Relaxed structures: PtAgCu2

A uniaxial stress strained PtAgCu2 along [0001]. Positive strain is tensile. The atoms and the rest of the lattice relaxed, so that the only stress is the imposed one.

PtAgCu2 (R-3m), relaxed in PBE (VASP):
{"group": "R-3m", "cell": {"a": 2.768, "c": 52.393}, "sites": [["Ag", "6c", 0, 0, 0.376], ["Cu", "3a", 0, 0, 0], ["Cu", "3b", 0, 0, 0.5], ["Cu", "6c", 0, 0, 0.2482], ["Pt", "6c", 0, 0, 0.1259]]}

PtAgCu2 (R-3m), -1.6% uniaxial strain along [0001], relaxed in PBE (VASP):
{"group": "R-3m", "cell": {"a": 2.78, "c": 51.553}, "sites": [["Ag", "6c", 0, 0, 0.3758], ["Cu", "3a", 0, 0, 0], ["Cu", "3b", 0, 0, 0.5], ["Cu", "6c", 0, 0, 0.2484], ["Pt", "6c", 0, 0, 0.1258]]}

PtAgCu2 (R-3m), -0.8% uniaxial strain along [0001], relaxed in PBE (VASP):
{"group": "R-3m", "cell": {"a": 2.774, "c": 51.972}, "sites": [["Ag", "6c", 0, 0, 0.3759], ["Cu", "3a", 0, 0, 0], ["Cu", "3b", 0, 0, 0.5], ["Cu", "6c", 0, 0, 0.2483], ["Pt", "6c", 0, 0, 0.1258]]}

PtAgCu2 (R-3m), +0.8% uniaxial strain along [0001], relaxed in PBE (VASP):
{"group": "R-3m", "cell": {"a": 2.763, "c": 52.81}, "sites": [["Ag", "6c", 0, 0, 0.3761], ["Cu", "3a", 0, 0, 0], ["Cu", "3b", 0, 0, 0.5], ["Cu", "6c", 0, 0, 0.248], ["Pt", "6c", 0, 0, 0.126]]}

PtAgCu2 (R-3m), +1.6% uniaxial strain along [0001], relaxed in PBE (VASP):
{"group": "R-3m", "cell": {"a": 2.757, "c": 53.23}, "sites": [["Ag", "6c", 0, 0, 0.3761], ["Cu", "3a", 0, 0, 0], ["Cu", "3b", 0, 0, 0.5], ["Cu", "6c", 0, 0, 0.2479], ["Pt", "6c", 0, 0, 0.126]]}

PtAgCu2 (R-3m), +1.6% uniaxial strain along [0001], other dimensions held, relaxed in PBE (VASP):
{"group": "R-3m", "cell": {"a": 2.768, "c": 53.23}, "sites": [["Ag", "6c", 0, 0, 0.3762], ["Cu", "3a", 0, 0, 0], ["Cu", "3b", 0, 0, 0.5], ["Cu", "6c", 0, 0, 0.2478], ["Pt", "6c", 0, 0, 0.1261]]}
